Monoclinic SrH2GeO2BrCl from first principles

This crystal was modelled from SrH2PbO2Br2 (Cm) by replacing 50% of the Br by Cl in an ordered pattern, then replacing Pb by Ge.

Our DFT code relaxed the cell in r2SCAN, with our DFT code's soft PAW datasets, plane waves to 500 eV, Gaussian smearing of 0.02 eV. That geometry also served for G0W0@PBEsol (VASP). A copy was also relaxed with PBEsol (our DFT code).

Computing times, on virtual CPUs of a shared AMD EPYC server
Method | k-points | One run
r2SCAN (our DFT code) | 7×7×4 | 64 s on 1 CPU
PBEsol (our DFT code) | 7×7×4 | 46 s on 1 CPU
r2SCAN (our DFT code, second run) | 7×7×4 | 35 s on 1 CPU
rMGGAC (VASP) | 7×7×4 | not given
HSE06 (our DFT code) | 4×4×2 | 48 s on 1 CPU
DD-r2SCANH (our DFT code) | 4×4×2 | 72 s on 1 CPU
G0W0@PBEsol (VASP) | 4×4×3 | not given
evGW0@r2SCAN (VASP) | 3×3×3 | not given
G0W0+BSE (VASP) | 7×7×4 | not given
One run is the wall time to compute the 8-atom cell from scratch, at fixed geometry with those k-points, plus any analysis of its bands, orbitals and charges, which differs between methods. One run of DD-r2SCANH (our DFT code) leaves out the run for its permittivity. The time of a method with +BSE in its name includes its semilocal bands and screening, but not the run whose gap it borrows.

A machine-learned potential finds that this structure, once disturbed, distorts and gains at least 33 meV per atom. The G0W0@PBEsol k-mesh misses a band edge, which was reached by a step of 0.08 eV along the r2SCAN bands. The formation energy's elemental references include the Br2 molecule.

The crystal is monoclinic, Cm (No. 8), with a = 11.347 Å, b = 3.836 Å, c = 7.225 Å, β = 119.9°. Its sites are H 2a (0.0168, 0, 0.571), 2a (0.2930, 0, 0.816); O 2a (0.3774, 0, 0.812), 2a (0.9583, 0, 0.633); Cl 2a (0.5913, 0, 0.397); Br 2a (0.7370, 0, 0.027); Sr 2a (0.0281, 0, 0.042); Ge 2a (0.3545, 0, 0.534).

Band gap (eV): r2SCAN gives 3.09, G0W0@PBEsol gives 4.30, PBEsol gives 2.64
Formation energy (eV/atom): r2SCAN gives −1.653, PBEsol gives −1.583
Volume per atom (Å³): r2SCAN gives 17.04, PBEsol gives 16.35
Harmonic-mean electron mass (m_e): r2SCAN gives 0.812, PBEsol gives 0.727

In r2SCAN the gap is indirect; the valence edge is mainly O p and Ge s; the conduction edge is mainly Ge p. The self-consistent evGW0@r2SCAN in the program VASP gives a band gap of 4.84 eV. Excitons were added by the Bethe-Salpeter equation (G0W0+BSE, in VASP), on PBEsol bands moved rigidly to the gap of G0W0@PBEsol. In tests, such excitons' binding energies lay up to 35% above those of published calculations. The ions are held still. In a polar crystal their screening weakens the real binding, at times severalfold if it is well under 1 eV. The equation's k-mesh and limited bands can put its refractive index 5% off, or 10% near the absorption edge. Too narrow a borrowed gap puts the excitons too low by as much, and an index too high. In G0W0+BSE, the lowest direct exciton's binding energy is 0.62 eV, the lowest bright exciton's energy is 3.81 eV and the mean refractive index at 589 nm is 2.11. The binding energy counts from the smallest direct gap, and that exciton is bright.

At 0 K, r2SCAN finds it unstable, with imaginary vibration at the zone centre (down to 199i cm⁻¹).